Crystal record: BaAs2Nb2O9 (I4/mmm)

BaAs2Nb2O9 was derived from BaBi2Nb2O9 (I4/mmm) by replacing Bi by As.

We optimised the atoms and lattice with plane-wave r2SCAN+D3(BJ) in VASP, keeping the symmetry. We then ran the hybrid HSE06+D3(BJ) (VASP) on the result. For comparison we relaxed it with rev-vdW-DF2 (VASP).

Computing times, on virtual CPUs of a shared Intel Xeon server
Method | k-points | One run
r2SCAN+D3(BJ) (VASP) | 6×6×6 | 4.1 min on 2 CPUs
rev-vdW-DF2 (VASP) | 6×6×6 | 2.2 min on 4 CPUs
HSE06+D3(BJ) (VASP) | 3×3×3 | 8.8 min on 8 CPUs
DD-RSH-CAM (VASP) | 3×3×3 | 9.6 min on 8 CPUs
One run is the wall time to compute the 14-atom cell from scratch, at fixed geometry with those k-points, plus any analysis of its bands, orbitals and charges, which differs between methods. One run of DD-RSH-CAM (VASP) leaves out the run for its permittivity.

A machine-learned potential finds that this structure, once disturbed, distorts and gains at least 72 meV per atom. Optical values are for the mean permittivity over polarisations, from direct transitions, broadened by 0.1 eV or more, and lack excitons, local fields and phonons. They have a k-mesh of their own (8×8×8), which can leave them a few per cent off. For HSE06+D3(BJ) they come from the transitions of r2SCAN+D3(BJ), all moved by the difference between the direct gaps, which can jump by a few tenths of an eV where that gap changes its k-point or its bands. The onset of absorption is not the band gap. In tests on known crystals, it was typically 23% too low in PBEsol and 8% too low in r2SCAN, but 9% too high with the hybrid HSE06. In tests on transparent crystals, the index at 589 nm was typically 11% too high in PBEsol and 6% too high in r2SCAN, and 3 or 4% off with the hybrid HSE06.

data_BaAs2Nb2O9
_symmetry_space_group_name_H-M 'I4/mmm'
_symmetry_Int_Tables_number 139
_cell_length_a 4.047
_cell_length_b 4.047
_cell_length_c 21.408
_cell_angle_alpha 90
_cell_angle_beta 90
_cell_angle_gamma 90
loop_
_atom_site_label
_atom_site_fract_x
_atom_site_fract_y
_atom_site_fract_z
O1 0 0 0.5
O2 0 0.5 0.25
O3 0 0 0.3151
O4 0 0.5 0.0904
Nb1 0 0 0.4023
Ba1 0 0 0
As1 0 0 0.229

Nb has 6 O at 1.87 to 2.09 Å; As has 5 O at 1.84 to 2.07 Å.

Property | r2SCAN+D3(BJ) | HSE06+D3(BJ) | rev-vdW-DF2
Band gap (eV) | 1.44 | 2.27 | 1.18
Formation energy (eV/atom) | −2.301 | n/a | −2.281
Volume per atom (Å³) | 12.52 | n/a | 12.65
Onset of strong absorption (10 per μm), in eV | 3.22 | 3.92 | 2.85
Reflectance at 589 nm (%) | 21.6 | 18.6 | 25.2
Refractive index at 589 nm | 2.73 | 2.52 | 3.01

In r2SCAN+D3(BJ) the gap is direct; the valence edge is mainly O p; the conduction edge is mainly Nb d.

At 0 K, the machine-learned potential MACE-MPA-0+D3(BJ) finds it unstable, with imaginary vibration at the zone centre (down to 269i cm⁻¹).